Crystal record: Ir4Bi3AsS4 (R3)

Ir4Bi3AsS4 was modelled from IrBiS (P213) by replacing 25% of the Bi by As in an ordered pattern.

Structure relaxed by HSE06 in our DFT code. Relaxed separately: r2SCAN (our DFT code) and the machine-learned potential PET-OMAD-S.

Computing times, on virtual CPUs of a shared AMD EPYC server
Method | k-points | One run
HSE06 (our DFT code) | 3×3×3 | 57 s on 2 CPUs
r2SCAN (our DFT code) | 4×4×4 | 37 s on 1 CPU
MGGAC (VASP) | 4×4×4 | not given
mBJ (VASP) | 4×4×4 | not given
MN15 (VASP) | 2×2×2 | not given
G0W0@r2SCAN (VASP) | 3×3×3 | not given
evGW0@PBEsol (VASP) | 2×2×2 | not given
PET-OMAD-S | n/a | under 1 s on 1 CPU
One run is the wall time to compute the 12-atom cell from scratch, at fixed geometry with those k-points, plus any analysis of its bands, orbitals and charges, which differs between methods. Semilocal runs correct the energies, forces and stresses of HSE06 (our DFT code) for a coarse k-mesh, and a single run's time leaves them out.

Spin-orbit coupling is left out of the properties listed below, though the crystal holds Bi and Ir. The formation energy's elemental references include the S8 molecule. The HSE06 k-mesh is coarse, which can put its gap about 0.05 eV off.

Property | Method and value
Band gap (eV) | HSE06 gives 1.46, r2SCAN gives 0.92
Formation energy (eV/atom) | HSE06 gives −0.460, r2SCAN gives −0.399, PET-OMAD-S gives −0.356
Volume per atom (Å³) | HSE06 gives 18.60, r2SCAN gives 18.96, PET-OMAD-S gives 18.48
Bulk modulus (GPa) | HSE06 gives 151, r2SCAN gives 143, PET-OMAD-S gives 148

In HSE06 the gap is indirect. The self-consistent evGW0@PBEsol in the program VASP gives a band gap of 1.35 eV. MN15 typically makes a semiconductor's gap 1.1 eV too wide. The hybrid MN15 in the program VASP disagrees on the band gap, giving 3.22 eV.

At 0 K, PBEsol in our DFT code finds no imaginary vibration at the zone centre. Its HSE06 energy of mixing from IrBiS and IrAsS in the P213 structure is +47 meV/atom.

The crystal is trigonal (R3). Its primitive cell in POSCAR format:
Ir4Bi3AsS4
1.0
0.0448 4.3213 -4.258
0.0448 4.3213 4.258
6.0665 0.0634 0
S Ir As Bi
4 4 1 3
Direct
0.607 0.607 0.607
0.8861 0.3782 0.1206
0.1206 0.8861 0.3782
0.3782 0.1206 0.8861
0.0201 0.0201 0.0201
0.471 0.9996 0.5152
0.5152 0.471 0.9996
0.9996 0.5152 0.471
0.3784 0.3784 0.3784
0.1282 0.6249 0.8707
0.8707 0.1282 0.6249
0.6249 0.8707 0.1282